Computed properties of Pb2SrCl6 (I4/mmm)

This crystal was derived from Ba2CaCl6 (I4/mmm; itself made from Ba2ZnF6 by substitution) by replacing Ba by Pb, then replacing Ca by Sr.

VASP relaxed the cell in PBE, with PBE PAW potentials (Cl, Sr_sv, Pb_d), a 450 eV cutoff, Gaussian smearing of 0.02 eV. That geometry also served for the hybrid HSE06@PBE (GPAW). A copy was also relaxed with the machine-learned potential PET-OMAD-S.

Computing times, on virtual CPUs of a shared Intel Xeon (Granite Rapids) server
Method | k-points | One run
PBE (VASP) | 5×5×5 | not given
r2SCAN (our DFT code) | 5×5×5 | 86 s on 1 CPU
HSE06@PBE (GPAW) | 3×3×3 | not given
PET-OMAD-S | n/a | under 1 s on 1 CPU
One run is the wall time to compute the 9-atom cell from scratch, at fixed geometry with those k-points, plus any analysis of its bands, orbitals and charges, which differs between methods.

A machine-learned potential finds that this structure, once disturbed, distorts and gains at least 133 meV per atom. The HSE06@PBE k-mesh misses a band edge, which was reached by a step of 0.16 eV along the PBE bands. Spin-orbit coupling is left out of the properties listed below, though the crystal holds Pb. In PBE, the conduction edge lies off the points of symmetry and was only roughly located, which at times puts the electron mass 10% or more off.

Property | PBE | HSE06@PBE | PET-OMAD-S
Band gap (eV) | 2.01 | 3.25 | n/a
Formation energy (eV/atom) | −1.463 | n/a | −1.446
Volume per atom (Å³) | 34.55 | n/a | 31.81
Harmonic-mean electron mass (m_e) | 1.019 | n/a | n/a

In PBE the gap is nearly direct; the valence edge is mainly Cl p; the conduction edge is mainly Pb p. LDA in our DFT code disagrees on the volume per atom, giving 29.28 Å³.

At 0 K, PBE in our DFT code finds it unstable, with imaginary vibration at the zone centre (down to 55i cm⁻¹).

The crystal is tetragonal (I4/mmm). Its primitive cell in extended XYZ format, in Å:
9
Lattice="0 -5.7382 0 -5.7382 0 0 2.8691 -2.8691 -9.4427" pbc="T T T"
Cl 0 -5.738 -6.494
Cl -2.869 -2.869 -2.949
Cl 0 -2.869 0
Cl 0 -2.869 -4.721
Cl -2.869 -5.738 -4.721
Cl -2.869 0 0
Sr -2.869 -2.869 0
Pb 0 -5.738 -3.864
Pb -2.869 -2.869 -5.579